Computed properties of PdAu2In3 (P3m1)

PdAu2In3 was built from NiAu2In3 (P3m1; itself made from Au by substitution) by replacing Ni by Pd.

Method
The geometry is from PBEsol (GPAW, 650 eV cutoff) under symmetry constraints.

Computing times, on virtual CPUs of a shared server
Method | k-points | One run
PBEsol (GPAW) | 12×12×3 | 90 s on 4 CPUs
r2SCAN (VASP) | 12×12×3 | not given
One run is the wall time to compute the 6-atom cell from scratch, at fixed geometry with those k-points, plus any analysis of its bands, orbitals and charges, which differs between methods.

A machine-learned potential finds that this structure, once disturbed, distorts and gains at least 86 meV per atom. The density of states is a broadened average over interpolated bands, and can be 20% or more from the value at the Fermi level itself.

Structure
Trigonal, P3m1 (No. 156), with a = 3.523 Å, c = 11.694 Å
Pd 1b (1/3, 2/3, 0.5749)
In 1b (1/3, 2/3, 0.2607), 1b (1/3, 2/3, 0.9271), 1c (2/3, 1/3, 0.7222)
Au 1c (2/3, 1/3, 0.0946), 1c (2/3, 1/3, 0.4206)

Properties
Property | PBEsol
Formation energy (eV/atom) | −0.099
Volume per atom (Å³) | 20.94
Density of states at E_F (states/eV per atom) | 0.31

It has no band gap in PBEsol. With 15×15×4 k-points in place of 12×12×3, PBEsol gives a density of states at E_F of 0.34 states/eV per atom. The machine-learned potential MACE-MPA-0 has no result, as it relaxes the parent to another structure.